Relaxed structures: Ta3Ge5Si

Films of Ta3Ge5Si with (001) faces were cut to different thicknesses. Each has the bulk's composition, and bare surfaces. Indices refer to the conventional cell of the ordered crystal (C2). On the hexagonal axes of the simpler crystal in which Si and Ge aren't told apart, (001) is of the type {0001}. The in-plane lattice was held at the bulk's, and all atoms relaxed.

Ta3Ge5Si (C2), relaxed in PBE:
{"group": "C2", "cell": {"a": 4.975, "b": 8.615, "c": 6.765, "beta": 90.09}, "sites": [["Ge", "2b", 0, 0.8373, 0.5], ["Ge", "4c", 0.2438, 0.0844, 0.1704], ["Ge", "4c", 0.2458, 0.9175, 0.8349], ["Si", "2b", 0, 0.1617, 0.5], ["Ta", "2b", 0, 0.4994, 0.5], ["Ta", "4c", 0.247, 0.2489, 0.8294]]}

The (001) surface of Ta3Ge5Si (C2), 6.8 Å film, relaxed in PBE:
9
Lattice="4.9742 -0.0001 0 -2.4863 4.3082 0 0 0 17.531" pbc="T T F"
Ge 0.109 1.711 6.318
Ge 2.58 2.904 6.38
Ta 2.4 0.184 6.685
Ge 3.867 0.645 8.766
Ta 1.408 2.066 8.766
Si -1.282 3.619 8.766
Ta 3.534 2.147 10.846
Ge 1.268 0.631 11.151
Ge 1.066 3.368 11.213

The (001) surface of Ta3Ge5Si (C2), 13.5 Å film, relaxed in PBE:
18
Lattice="4.9742 -0.0001 0 -2.4863 4.3082 0 0 0 24.2958" pbc="T T F"
Ge 0.359 1.666 6.078
Ge 2.579 2.847 6.411
Ta -0.061 4.276 6.669
Ge 3.803 0.773 8.672
Ta 1.206 2.173 8.774
Si -1.345 3.619 8.753
Ge 1.201 0.714 10.997
Ta 3.695 2.189 11.01
Ge 1.216 3.652 10.986
Ta 2.449 0.032 13.286
Ge -0.057 1.448 13.31
Ge 2.48 2.929 13.299
Ta 1.219 2.196 15.522
Si -1.309 3.682 15.543
Ge 3.73 0.646 15.624
Ta -1.235 2.242 17.627
Ge 1.321 0.67 17.885
Ge 1.235 3.183 18.218

The (001) surface of Ta3Ge5Si (C2), 20.3 Å film, relaxed in PBE:
27
Lattice="4.9742 -0.0001 0 -2.4863 4.3082 0 0 0 31.0607" pbc="T T F"
Ge 0.342 1.702 6.089
Ge 2.583 2.861 6.404
Ta 2.421 0.014 6.672
Ge 3.836 0.762 8.664
Si -1.331 3.604 8.742
Ta 1.237 2.159 8.783
Ge 1.233 0.69 10.982
Ta 3.712 2.181 11.012
Ge 1.235 3.654 10.981
Ta 2.464 0.014 13.303
Ge -0.007 1.436 13.258
Ge 2.486 2.926 13.285
Ge 3.753 0.723 15.53
Ta 1.232 2.179 15.53
Si -1.295 3.639 15.53
Ge 1.212 0.72 17.775
Ta -1.251 2.195 17.757
Ge 1.257 3.624 17.803
Ta 2.47 0.031 20.049
Ge -0.043 1.44 20.08
Ge 2.523 2.923 20.078
Ta 1.252 2.185 22.278
Si -1.283 3.687 22.318
Ge 3.761 0.633 22.397
Ta -1.272 2.232 24.388
Ge 1.317 0.669 24.657
Ge 1.2 3.189 24.972
